Computed properties of VNi2Ga (P21/m)

VNi2Ga was built from VNi2Ge (P21/m) by replacing Ge by Ga.

How was it computed?
We optimised the atoms and lattice with plane-wave r2SCAN in VASP, keeping the symmetry. We then ran BEEF-vdW (VASP) on the result. For comparison we relaxed it with PBEsol (VASP) and the machine-learned potential SevenNet-l3i5.

Computing times, on virtual CPUs of a shared Intel Xeon server
Method | k-points | One run
r2SCAN (VASP) | 7×9×7 | not given
r2SCAN (GPAW) | 7×9×7 | 3.7 min on 8 CPUs
PBEsol (VASP) | 7×9×7 | not given
BEEF-vdW (VASP) | 7×9×7 | not given
SevenNet-l3i5 | n/a | under 1 s on 1 CPU
One run is the wall time to compute the 8-atom cell from scratch, at fixed geometry with those k-points, plus any analysis of its bands, orbitals and charges, which differs between methods.

The properties listed below are for a state with no moment on Ni. BEEF-vdW is a GGA with nonlocal correlation for dispersion forces, fitted with surface chemistry in mind. The density of states is a broadened average over interpolated bands, and can be 20% or more from the value at the Fermi level itself.

Where are the atoms?
data_VNi2Ga
_symmetry_space_group_name_H-M 'P21/m'
_symmetry_Int_Tables_number 11
_cell_length_a 5.228
_cell_length_b 3.534
_cell_length_c 5.567
_cell_angle_alpha 90
_cell_angle_beta 112.47
_cell_angle_gamma 90
loop_
_atom_site_label
_atom_site_fract_x
_atom_site_fract_y
_atom_site_fract_z
V1 0.0886 0.75 0.3765
Ni1 0.1875 0.25 0.1204
Ni2 0.4358 0.25 0.6258
Ga1 0.6975 0.25 0.1243

What does the calculation predict?
Property | Method and value
Formation energy (eV/atom) | r2SCAN gives −0.266, PBEsol gives −0.292, SevenNet-l3i5 gives −0.249
Volume per atom (Å³) | r2SCAN gives 11.88, PBEsol gives 11.75, SevenNet-l3i5 gives 12.16
Bulk modulus (GPa) | SevenNet-l3i5 gives 162
Density of states at E_F (states/eV per atom) | r2SCAN gives 0.70, PBEsol gives 0.79, BEEF-vdW gives 0.77

It has no band gap in r2SCAN, and the states at the Fermi level are mainly Ni d and V d.

What is known of its stability?
At 0 K, SevenNet-l3i5 finds no imaginary vibration in a supercell of 64 atoms.